Relaxed structures: Zr2NbN3

The Zr and Nb atoms of Zr2NbN3 were arranged in different patterns on the sites that they share. All patterns used one cell of 12 atoms with 6 of these sites, and the atoms and the lattice relaxed.

Zr2NbN3 (Fmmm), relaxed in PBE (Quantum ESPRESSO):
{"group": "Fmmm", "cell": {"a": 4.534, "b": 4.536, "c": 13.631}, "sites": [["N", "4b", 0, 0, 0.5], ["N", "8i", 0, 0, 0.1674], ["Nb", "4a", 0, 0, 0], ["Zr", "8i", 0, 0, 0.3378]]}

Zr2NbN3 (Cmmm), relaxed in PBE (Quantum ESPRESSO):
{"group": "Cmmm", "cell": {"a": 4.537, "b": 13.619, "c": 4.538}, "sites": [["N", "2b", 0, 0.5, 0], ["N", "2d", 0, 0, 0.5], ["N", "4i", 0, 0.1669, 0], ["N", "4j", 0, 0.3353, 0.5], ["Nb", "4j", 0, 0.1734, 0.5], ["Zr", "2a", 0, 0, 0], ["Zr", "2c", 0, 0.5, 0.5], ["Zr", "4i", 0, 0.3321, 0]]}

Zr2NbN3 (Cmcm), relaxed in PBE (Quantum ESPRESSO):
{"group": "Cmcm", "cell": {"a": 4.54, "b": 13.601, "c": 4.536}, "sites": [["N", "4c", 0, 0.0845, 0.25], ["N", "4c", 0, 0.2502, 0.75], ["N", "4c", 0, 0.4166, 0.25], ["Nb", "4c", 0, 0.0809, 0.75], ["Zr", "4c", 0, 0.2525, 0.25], ["Zr", "4c", 0, 0.4199, 0.75]]}
